Crystal record: CsGeClI2 (Pmmm)

CsGeClI2 was derived from CsSnClI2 (P21/m; itself made from CsPbI2Br by substitution) by replacing Sn by Ge.

Structure relaxed by PBE in the program GPAW. Also run on that structure: the hybrid PBEsol0 (PySCF) and r2SCAN (VASP). Relaxed separately: the machine-learned potential PET-OMAD-S.

Computing times, on virtual CPUs of a shared server
Method | k-points | One run
PBE (GPAW) | 6×5×3 | 1.7 min on 2 CPUs
r2SCAN (VASP) | 6×5×3 | not given
PBEsol0 (PySCF) | 3×3×2 | not given
PET-OMAD-S | n/a | under 1 s on 1 CPU
One run is the wall time to compute the 5-atom cell from scratch, at fixed geometry with those k-points, plus any analysis of its bands, orbitals and charges, which differs between methods.

A machine-learned potential finds that this structure, once disturbed, distorts and gains at least 28 meV per atom. The PBEsol0 k-mesh misses a band edge, which was reached by a step of 0.64 eV along the PBE bands. Spin-orbit coupling is left out of the properties listed below, though the crystal holds I. The formation energy's elemental references include the I2 molecule. In PBE, the valence edge lies off the points of symmetry and was only roughly located, which at times puts the hole mass 10% or more off.

Property | Method and value
Band gap (eV) | PBE gives 1.83, PBEsol0 gives 3.18, r2SCAN gives 2.04
Formation energy (eV/atom) | PBE gives −1.057, PET-OMAD-S gives −1.071
Volume per atom (Å³) | PBE gives 39.12, PET-OMAD-S gives 36.02
Bulk modulus (GPa) | PET-OMAD-S gives 21
Harmonic-mean electron mass (m_e) | PBE gives 0.783
Harmonic-mean hole mass (m_e) | PBE gives 0.41
Shear modulus (GPa) | PET-OMAD-S gives 10

In PBE the gap is indirect; the valence edge is mainly I p, Ge s and Cl p.

At 0 K, local-orbital PBE in the program CP2K finds it unstable, with imaginary vibration at the zone centre (down to 180i cm⁻¹).

The crystal is orthorhombic (Pmmm). Its primitive cell in POSCAR format:
CsGeClI2
1.0
0 0 4.5
5.2533 0 0
0 8.2744 0
Cl Ge I Cs
1 1 2 1
Direct
0.5 0.5 0
0.5 0 0
0 0 0.2535
0 0 0.7465
0.5 0.5 0.5

Ge has 2 Cl at 2.63 and 4 I at 3.08 Å.